Computed properties of CuGeP2 (Ama2)

This crystal was modelled from MgGeP2 (I-42d) by replacing Mg by Cu, then rearranging the Cu and Ge atoms into a pattern of space group Ama2.

Method
VASP relaxed the cell in r2SCAN, with PBE PAW potentials (P, Cu, Ge_d), a 500 eV cutoff, Gaussian smearing of 0.1 eV. A copy was also relaxed with the machine-learned potential SevenNet-0.

Computing times, on virtual CPUs of a shared Intel Xeon server
Method | k-points | One run
r2SCAN (VASP) | 8×8×6 | not given
r2SCAN (GPAW) | 8×8×6 | 10 min on 8 CPUs
SevenNet-0 | n/a | under 1 s on 1 CPU
One run is the wall time to compute the 16-atom cell from scratch, at fixed geometry with those k-points, plus any analysis of its bands, orbitals and charges, which differs between methods.

The formation energy's elemental references include orthorhombic P. The density of states is a broadened average over interpolated bands, and can be 20% or more from the value at the Fermi level itself.

Structure
data_CuGeP2
_symmetry_space_group_name_H-M 'Ama2'
_symmetry_Int_Tables_number 40
_cell_length_a 7.45
_cell_length_b 7.586
_cell_length_c 10.498
_cell_angle_alpha 90
_cell_angle_beta 90
_cell_angle_gamma 90
loop_
_atom_site_label
_atom_site_fract_x
_atom_site_fract_y
_atom_site_fract_z
Cu1 0.75 0.2488 0.2484
Cu2 0 0 0.998
Ge1 0 0 0.5065
P1 0.5049 0.2424 0.1245
P2 0.75 0.0001 0.3683
P3 0.25 0.0184 0.8784
Ge2 0.25 0.2685 0.2514

Stability
At 0 K, SevenNet-0 finds it unstable, with imaginary vibration at the zone centre (down to 49i cm⁻¹). In r2SCAN another ordering, of space group Pmm2, lies 22 meV/atom lower.

Properties
Method | Formation energy (eV/atom) | Volume per atom (Å³) | Density of states within 0.4 eV of E_F (states/eV per atom)
r2SCAN | −0.080 | 18.54 | 0.31
SevenNet-0 | 0.026 | 19.26 | n/a

It has no band gap in r2SCAN, and the states at the Fermi level are mainly P p and Cu d.